Relaxed structures: Mg2SbTe2

In Mg2SbTe2, every Sb atom was replaced by P, As, Nb or Bi. Each began in the structure of Mg2SbTe2, and the atoms and the lattice relaxed within its symmetry.

Mg2SbTe2 (P63/mmc), unstable to distortion according to a learned potential, relaxed in PBE+D3(BJ) (VASP):
{"group": "P6_3/mmc", "cell": {"a": 4.402, "c": 16.201}, "sites": [["Mg", "4e", 0, 0, 0.1516], ["Sb", "2c", "1/3", "2/3", 0.25], ["Te", "4f", "1/3", "2/3", 0.5749]]}

Mg2NbTe2 (P63/mmc), held on the lattice of Mg2SbTe2, relaxed in PBE+D3(BJ) (VASP):
{"group": "P6_3/mmc", "cell": {"a": 4.405, "c": 16.185}, "sites": [["Mg", "4e", 0, 0, 0.1606], ["Nb", "2c", "1/3", "2/3", 0.25], ["Te", "4f", "1/3", "2/3", 0.6053]]}
